Mg5HgO6 (C2/m)

Mg5HgO6 was modelled from Mg5ZnO6 (C2/m; itself made from MgO by substitution) by replacing Zn by Hg.

VASP relaxed the cell in PBE, with PBE PAW potentials (O, Mg, Hg), a 520 eV cutoff, Gaussian smearing of 0.1 eV. That geometry also served for the hybrid PBE0@PBE (GPAW) and r2SCAN (VASP). A copy was also relaxed with the machine-learned potential MACE-MPA-0.

Computing times, on virtual CPUs of a shared server
Method | k-points | One run
PBE (VASP) | 11×6×11 | not given
r2SCAN (VASP) | 11×6×11 | not given
PBE0@PBE (GPAW) | 6×3×6 | 59 min on 8 CPUs
MACE-MPA-0 | n/a | under 1 s on 1 CPU
One run is the wall time to compute the 12-atom cell from scratch, at fixed geometry with those k-points, plus any analysis of its bands, orbitals and charges, which differs between methods.

Spin-orbit coupling is left out of the properties listed below, though the crystal holds Hg.

Band gap (eV): PBE gives 1.18, PBE0@PBE gives 3.29, r2SCAN gives 1.65
Formation energy (eV/atom): PBE gives −2.204, MACE-MPA-0 gives −2.324
Volume per atom (Å³): PBE gives 10.64, MACE-MPA-0 gives 10.56
Bulk modulus (GPa): MACE-MPA-0 gives 140
Harmonic-mean electron mass (m_e): PBE gives 0.289
Harmonic-mean hole mass (m_e): PBE gives 0.97

In PBE the gap is indirect; the valence edge is mainly O p; the conduction edge is mainly Hg s, O p and O s.

At 0 K, MACE-MPA-0 finds no imaginary vibration in a supercell of 24 atoms.

The crystal is monoclinic (C2/m). Its primitive cell in extended XYZ format, in Å:
12
Lattice="0.6938 -3.0195 0 1.4042 0.3226 6.1091 -6.9266 -0.0021 -0.0216" pbc="T T T"
O -2.628 -2.193 5.536
O -6.161 -1.416 1.722
O -2.201 -0.506 0.552
O -1.399 -0.321 3.545
O -3.43 -2.378 2.542
O 1.333 -1.283 4.365
Mg -0.687 -1.747 5.043
Mg -4.142 -0.952 1.044
Mg 0.702 0.161 3.055
Mg -1.403 -1.912 2.07
Mg -3.426 -0.787 4.018
Hg 0 0 0

Mg has 6 O at 2.05 to 2.25 Å; Hg has 6 O at 2.32 to 2.37 Å.